Relaxed structures: IrCo3Si4

In IrCo3Si4, every Ir atom was replaced by Ni, Pd or Pt. Each began in the structure of IrCo3Si4, and the atoms and the lattice relaxed within its symmetry.

IrCo3Si4 (R3), relaxed in r2SCAN (VASP):
{"group": "R3", "cell": {"a": 6.343, "c": 7.8}, "sites": [["Co", "9b", 0.0303, 0.7695, 0.6162], ["Ir", "3a", 0, 0, 0.1427], ["Si", "3a", 0, 0, 0.8317], ["Si", "9b", 0.1024, 0.4043, 0.059]]}

NiCo3Si4 (R3), relaxed in r2SCAN (VASP):
{"group": "R3", "cell": {"a": 6.211, "c": 7.642}, "sites": [["Co", "9b", 0.0282, 0.7614, 0.6169], ["Ni", "3a", 0, 0, 0.1476], ["Si", "3a", 0, 0, 0.842], ["Si", "9b", 0.1018, 0.3963, 0.0533]]}

PdCo3Si4 (R3), relaxed in r2SCAN (VASP):
{"group": "R3", "cell": {"a": 6.325, "c": 7.886}, "sites": [["Co", "9b", 0.0295, 0.7642, 0.6153], ["Pd", "3a", 0, 0, 0.1439], ["Si", "3a", 0, 0, 0.8314], ["Si", "9b", 0.0993, 0.404, 0.0596]]}

PtCo3Si4 (R3), relaxed in r2SCAN (VASP):
{"group": "R3", "cell": {"a": 6.351, "c": 7.89}, "sites": [["Co", "9b", 0.0336, 0.7669, 0.6141], ["Pt", "3a", 0, 0, 0.1453], ["Si", "3a", 0, 0, 0.8289], ["Si", "9b", 0.0975, 0.4048, 0.0612]]}
